Relaxed structures: Rh2Sn

Films of Rh2Sn with (100) faces were cut to different thicknesses. Each has the bulk's composition, and bare surfaces. The in-plane lattice was held at the bulk's, and all atoms relaxed.

Rh2Sn (Pnma), relaxed in PBEsol (GPAW):
{"group": "Pnma", "cell": {"a": 5.528, "b": 4.212, "c": 8.036}, "sites": [["Rh", "4c", 0.0488, 0.25, 0.2258], ["Rh", "4c", 0.1665, 0.25, 0.5695], ["Sn", "4c", 0.1879, 0.25, 0.8987]]}

The (100) surface of Rh2Sn (Pnma), 5.5 Å film, relaxed in PBEsol (GPAW):
12
Lattice="4.2103 0 0 0 8.0377 0 0 0 17.968" pbc="T T F"
Rh 1.053 2.364 6.778
Sn 3.158 0.824 7.131
Sn 1.053 5.006 7.188
Rh 3.158 3.442 8.193
Rh 1.053 7.579 8.166
Rh 3.158 6.031 8.674
Rh 1.053 2.007 9.294
Rh 3.158 0.458 9.802
Rh 1.053 4.596 9.775
Sn 3.158 3.031 10.78
Sn 1.053 7.214 10.837
Rh 3.158 5.673 11.19

The (100) surface of Rh2Sn (Pnma), 8.3 Å film, relaxed in PBEsol (GPAW):
18
Lattice="4.2103 0 0 0 8.0377 0 0 0 20.7258" pbc="T T F"
Rh 1.053 2.315 6.761
Sn 1.053 4.89 7.224
Rh 1.053 7.491 7.405
Sn 3.158 0.88 7.632
Rh 3.158 3.463 8.19
Rh 3.158 6.081 8.676
Rh 1.053 1.803 9.3
Rh 1.053 4.53 9.945
Sn 1.053 7.172 9.978
Sn 3.158 3.153 10.748
Rh 3.158 0.511 10.781
Rh 3.158 5.822 11.426
Rh 1.053 2.062 12.05
Rh 1.053 7.482 12.535
Sn 1.053 4.899 13.094
Rh 3.158 3.472 13.321
Sn 3.158 0.871 13.502
Rh 3.158 6.334 13.965

The (100) surface of Rh2Sn (Pnma), 11.0 Å film, relaxed in PBEsol (GPAW):
24
Lattice="4.2103 0 0 0 8.0377 0 0 0 23.4836" pbc="T T F"
Rh 1.053 2.416 6.737
Sn 1.053 4.99 7.193
Rh 1.053 7.581 7.473
Sn 3.158 0.983 7.59
Rh 3.158 3.557 8.198
Rh 3.158 6.182 8.681
Rh 1.053 1.884 9.28
Rh 1.053 4.598 9.892
Sn 1.053 7.257 10.059
Rh 3.158 0.596 10.768
Sn 3.158 3.216 10.764
Rh 3.158 5.88 11.431
Rh 1.053 2.158 12.053
Sn 1.053 4.822 12.72
Rh 1.053 7.442 12.715
Sn 3.158 0.781 13.424
Rh 3.158 3.44 13.592
Rh 3.158 6.154 14.204
Rh 1.053 1.856 14.803
Rh 1.053 4.481 15.286
Sn 1.053 7.054 15.894
Rh 3.158 0.457 16.011
Sn 3.158 3.048 16.291
Rh 3.158 5.621 16.747
